Relaxed structures: HgZn4SeTe4

In HgZn4SeTe4, a fraction x of the Zn atoms was replaced by Mg. Every composition used one cell of 20 atoms with 8 of these sites, and the atoms and the lattice relaxed.

HgZn4SeTe4 (Cm), relaxed in PBEsol (VASP):
{"group": "Cm", "cell": {"a": 7.423, "b": 4.302, "c": 17.752, "beta": 97.88}, "sites": [["Hg", "2a", 0.3001, 0, 0.9004], ["Se", "2a", 0.0474, 0.5, 0.645], ["Te", "2a", 0.1519, 0, 0.4558], ["Te", "2a", 0.2528, 0.5, 0.2568], ["Te", "2a", 0.3531, 0, 0.0579], ["Te", "2a", 0.4436, 0.5, 0.8316], ["Zn", "2a", 0.002, 0.5, 0.506], ["Zn", "2a", 0.103, 0, 0.3069], ["Zn", "2a", 0.2032, 0.5, 0.1075], ["Zn", "2a", 0.3929, 0.5, 0.6822]]}

HgMg4SeTe4 (Cm), relaxed in PBEsol (VASP):
{"group": "Cm", "cell": {"a": 7.794, "b": 4.509, "c": 18.462, "beta": 98.01}, "sites": [["Hg", "2a", 0.2984, 0, 0.8952], ["Mg", "2a", 0.0038, 0.5, 0.5113], ["Mg", "2a", 0.1019, 0, 0.3055], ["Mg", "2a", 0.2002, 0.5, 0.1], ["Mg", "2a", 0.3957, 0.5, 0.6868], ["Se", "2a", 0.0506, 0.5, 0.652], ["Te", "2a", 0.1526, 0, 0.4581], ["Te", "2a", 0.2508, 0.5, 0.2529], ["Te", "2a", 0.3496, 0, 0.0488], ["Te", "2a", 0.4465, 0.5, 0.8394]]}
